Relaxed structures: Ni

In pure Ni, one Ni atom in 27 was replaced by Al, Cu or Ag. All runs used one cell of 27 atoms, in which the atoms and the lattice relaxed.

Al substituting for Ni in Ni (Fm-3m), 1 in 27, spin-polarized, relaxed in PBE (VASP):
{"group": "Fm-3m", "cell": {"a": 10.575}, "sites": [["Al", "4a", 0, 0, 0], ["Ni", "24e", 0, 0, 0.3331], ["Ni", "32f", 0.1668, 0.1668, 0.3332], ["Ni", "48h", 0, 0.167, 0.167]]}
